FeNiSi4 (P4/mmm)

FeNiSi4 was built from CoNiSi4 (P4/mmm; itself made from NiSi2 by substitution) by replacing Co by Fe.

How was it computed?
r2SCAN: meta-GGA DFT (VASP), gave the structure
PBEsol: plane-wave DFT (VASP), relaxed for itself
PET-OMat-S: machine-learned potential, relaxed for itself
LAK: meta-GGA DFT (VASP), relaxed for itself

Computing times, on virtual CPUs of a shared Intel Xeon server
Method | k-points | One run
r2SCAN (VASP) | 10×10×7 | 4.1 min on 1 CPU
PBEsol (VASP) | 10×10×7 | 43 s on 1 CPU
LAK (VASP) | 10×10×7 | 4.7 min on 1 CPU
PET-OMat-S | n/a | under 1 s on 1 CPU
One run is the wall time to compute the 6-atom cell from scratch, at fixed geometry with those k-points, plus any analysis of its bands, orbitals and charges, which differs between methods.

The properties listed below are for a state with no moment on Fe or Ni. The density of states is a broadened average over interpolated bands, and can be 20% or more from the value at the Fermi level itself.

Where are the atoms?
data_FeNiSi4
_symmetry_space_group_name_H-M 'P4/mmm'
_symmetry_Int_Tables_number 123
_cell_length_a 3.775
_cell_length_b 3.775
_cell_length_c 5.364
_cell_angle_alpha 90
_cell_angle_beta 90
_cell_angle_gamma 90
loop_
_atom_site_label
_atom_site_fract_x
_atom_site_fract_y
_atom_site_fract_z
Si1 0 0.5 0.2559
Fe1 0.5 0.5 0.5
Ni1 0 0 0

What does the calculation predict?
Property | r2SCAN | PBEsol | PET-OMat-S | LAK
Formation energy (eV/atom) | −0.289 | −0.482 | −0.358 | −0.046
Volume per atom (Å³) | 12.74 | 12.74 | 13.02 | 12.99
Bulk modulus (GPa) | n/a | 183 | 144 | n/a
Density of states at E_F (states/eV per atom) | 0.38 | 0.43 | n/a | 0.37
Shear modulus (GPa) | n/a | 66 | 43 | n/a
Debye temperature from elasticity (K) | n/a | 523 | 424 | n/a
Highest phonon at Γ (cm⁻¹) | 404 | 402 | 372 | n/a

It has no band gap in r2SCAN.

What is known of its stability?
At 0 K, r2SCAN finds no imaginary vibration at the zone centre.